Crystal record: LiTlCr4O9 (C2/m)

The starting structure is that of Tl2Ti4O9 (C2/m), with Ti replaced by Cr, and the Tl on one of its sites replaced by Li.

Method
VASP relaxed the atoms and the lattice in PBE+U, with PBE PAW potentials (Li_sv, O, Cr_pv, Tl_d), a 520 eV cutoff, Gaussian smearing of 0.05 eV, U = 3.7 eV on Cr d and 6×6×2 k-points along the computed cell's own vectors. r2SCAN was run once at that geometry, with no U, from the same starting spins. Its potential for Cr has the 3p shell in the core. The spins are collinear and spin–orbit coupling is left out, so no moment has an orbital part. An atom's moment is the part within a sphere round it, so the atoms' moments needn't add up to the cell's. In a test, such moments on V to Ni lay typically 0.2 to 0.4 μB from measured ordered moments. In a test, a search of spin orders like the one below ended with antiparallel spins for three in four known antiferromagnets, and with parallel ones for seven in eight ferromagnets.

Computing times, on virtual CPUs of a shared Intel Xeon server
Method | k-points | Work | Runs | Total CPU time
PBE+U (VASP) | 6×6×2 | 1 cell of 30 atoms, relaxed | 7 | 14 h
r2SCAN (VASP) | 6×6×2 | 1 cell of 30 atoms, fixed geometry | 1 | 3.4 h
A total includes any relaxation, mostly from another method's geometry, and further runs for band edges, spin states, other properties or references, whose cells and meshes can differ.

The atoms moved far, or the cell changed much in shape, as it relaxed. So its bonds may not be those of the starting structure. In a metal, r2SCAN tends to overstate moments. The PBE+U formation energy is against the pure elements, each relaxed by the same method but with no U on Cr. It includes the fitted corrections of Wang et al. (2021) that the Materials Project uses: −0.687 eV for each O and −1.999 eV for each Cr. In a test on known compounds, such values lay typically 0.05 eV per atom from measured enthalpies, and over 0.18 in one case of ten. It doesn't show whether the crystal is stable against other compounds.

Structure
The crystal is monoclinic, C2/m (No. 12), with a = 17.455 Å, b = 3.875 Å, c = 11.988 Å, β = 105.2°. These and the sites are of the conventional cell, and the computed one has 30 atoms.

Element | Site | Position | Spin moment in PBE+U (μB) | Spin moment in r2SCAN (μB)
Li | 4i | 0.7022, 0, 0.0233 | 0.00 | 0.00
O | 4i | 0.7707, 0, 0.1955 | −0.05 | −0.01
O | 4i | 0.3095, 0, 0.3531 | −0.07 | −0.04
O | 4i | 0.3551, 0, 0.1371 | −0.02 | 0.02
O | 4i | 0.2679, 0, 0.5758 | −0.08 | −0.04
O | 4i | 0.0770, 0, 0.6992 | −0.26 | −0.20
O | 4i | 0.0338, 0, 0.8912 | −0.23 | −0.25
O | 4i | 0.1144, 0, 0.4653 | −0.24 | −0.18
O | 4i | 0.1590, 0, 0.2528 | −0.32 | −0.29
O | 4i | 0.1899, 0, 0.0180 | −0.01 | 0.03
Cr | 4i | 0.2489, 0, 0.1856 | 2.84 | 2.69
Cr | 4i | 0.1648, 0, 0.6318 | 2.80 | 2.64
Cr | 4i | 0.1198, 0, 0.8703 | 1.32 | 1.27
Cr | 4i | 0.2059, 0, 0.4028 | 2.43 | 2.36
Tl | 4i | 0.5248, 0, 0.3462 | −0.13 | −0.10

Results
Property | Method and value
Net spin moment of the 30-atom cell | PBE+U gives 16.00 μB, r2SCAN gives 16.00 μB
Formation energy | PBE+U gives −1.893 eV/atom
Volume | PBE+U gives 13.04 Å³ per atom

In PBE+U the state given has parallel spins, and no gap or one of under 0.1 eV. Its spins started with sizes of 4 μB on Cr. The crystal was first relaxed from a start with parallel spins, and two other patterns of signs were then tried at that geometry. The first state is the one given. The nearest other had antiparallel spins that cancel, and lay 73 meV per atom of Cr above it. An order that wasn't tried may lie lower. The relaxation kept the symmetry of the atoms and their starting spins. Any distortions of under 0.02 Å were then averaged out.